Tetragonal Mg3LiAg2 from first principles

Mg3LiAg2 was modelled from Mg3AuAg2 (P4/mmm) by replacing Au by Li.

Method
Structure relaxed by r2SCAN in the program VASP. Relaxed separately: PBEsol (VASP) and the machine-learned potential SevenNet-0.

Computing times, on virtual CPUs of a shared AMD EPYC server
Method | k-points | One run
r2SCAN (VASP) | 11×11×4 | not given
PBEsol (VASP) | 11×11×4 | not given
SCAN (GPAW) | 11×11×4 | 2.6 min on 6 CPUs
HSE06 (VASP) | 10×10×4 | not given
SevenNet-0 | n/a | under 1 s on 1 CPU
One run is the wall time to compute the 6-atom cell from scratch, at fixed geometry with those k-points, plus any analysis of its bands, orbitals and charges, which differs between methods. HSE06 (VASP) takes its exact exchange from every second k-point along each axis.

Optical values are for the mean permittivity over polarisations, from direct transitions, broadened by 0.1 eV or more, and lack excitons, local fields and phonons. They have a k-mesh of their own (26×26×10), which can leave them a few per cent off. Free electrons have Gaussian fillings of 0.2 eV here, and an assumed damping of 0.1 eV. In tests on known metals, the reflectance of orange or red light was typically 5 points off, but up to 30 in coloured ones such as copper and gold. In tests on known crystals, the index and extinction at 193 nm were typically 0.1 off, and at times 0.6. The density of states is a broadened average over interpolated bands, and can be 20% or more from the value at the Fermi level itself.

Structure
Tetragonal, P4/mmm (No. 123), with a = 3.366 Å, c = 9.733 Å
Mg 1a (0, 0, 0), 2g (0, 0, 0.326)
Ag 2h (1/2, 1/2, 0.165)
Li 1d (1/2, 1/2, 1/2)

Properties
Property | r2SCAN | PBEsol | SevenNet-0
Formation energy (eV/atom) | −0.178 | −0.199 | −0.185
Volume per atom (Å³) | 18.38 | 18.15 | 19.20
Reflectance at 589 nm (%) | 58.9 | 66.1 | n/a
Refractive index at 589 nm | 2.26 | 2.34 | n/a
Extinction coefficient at 193 nm | 1.32 | 1.24 | n/a
Bulk modulus (GPa) | n/a | n/a | 44
Density of states at E_F (states/eV per atom) | 0.30 | 0.32 | n/a
Highest phonon at Γ (cm⁻¹) | n/a | 336 | 285

It has no band gap in r2SCAN, and the states at the Fermi level are mainly Ag p, Ag d and Mg p. It has none in HSE06 either.

Stability
At 0 K, PBEsol finds no imaginary vibration at the zone centre.